Computed properties of Cs5RbAu2Br4 (C2)

This crystal was modelled from Rb3AuBr2 (Immm) by replacing 83.3% of the Rb by Cs in an ordered pattern.

Method
Our DFT code relaxed the cell in r2SCAN, with our DFT code's soft PAW datasets, plane waves to 500 eV, Gaussian smearing of 0.02 eV. That geometry also served for G0W0@HSE06 (VASP). A copy was also relaxed with PBEsol (our DFT code).

Computing times, on virtual CPUs of a shared AMD EPYC server
Method | k-points | One run
r2SCAN (our DFT code) | 3×3×3 | 1.8 min on 1 CPU
PBEsol (our DFT code) | 3×3×3 | 62 s on 1 CPU
HSE06 (VASP) | 2×2×2 | not given
HISS+SOC (our DFT code) | 2×2×2 | 1.8 min on 4 CPUs
G0W0@HSE06 (VASP) | 1×1×1 | not given
evGW0@PBEsol (VASP) | 1×1×1 | not given
One run is the wall time to compute the 12-atom cell from scratch, at fixed geometry with those k-points, plus any analysis of its bands, orbitals and charges, which differs between methods.

The G0W0@HSE06 gap is rough, as its basis and k-mesh aren't fully converged. The formation energy's elemental references include the Br2 molecule.

Structure
Monoclinic, C2 (No. 5), with a = 8.863 Å, b = 15.411 Å, c = 8.858 Å, β = 109.5°
Br 4c (0.242, 0.1666, 0.255), 4c (0.244, 0.3289, 0.745)
Cs 2a (0, 0.9981, 0), 2b (0, 0.5005, 1/2), 2b (0, 0.8328, 1/2), 2a (0, 0.3348, 0), 2a (0, 0.6662, 0)
Rb 2b (0, 0.1693, 1/2)
Au 4c (0.244, 0.0037, 0.745)

Properties
Property | r2SCAN | G0W0@HSE06 | PBEsol
Band gap (eV) | 3.54 | 5.53 | 3.21
Formation energy (eV/atom) | −1.503 | n/a | −1.296
Volume per atom (Å³) | 47.53 | n/a | 45.11
Mean static permittivity | 5.5 | n/a | 6.0
Bulk modulus (GPa) | n/a | n/a | 12
Mean electronic permittivity | 2.79 | n/a | 3.04

In r2SCAN the gap is direct in this ordered cell; the valence edge is mainly Au s; the conduction edge is mainly Cs s and Rb s. The self-consistent evGW0@PBEsol in the program VASP gives a band gap of 5.51 eV.

Stability
At 0 K, r2SCAN finds no imaginary vibration at the zone centre.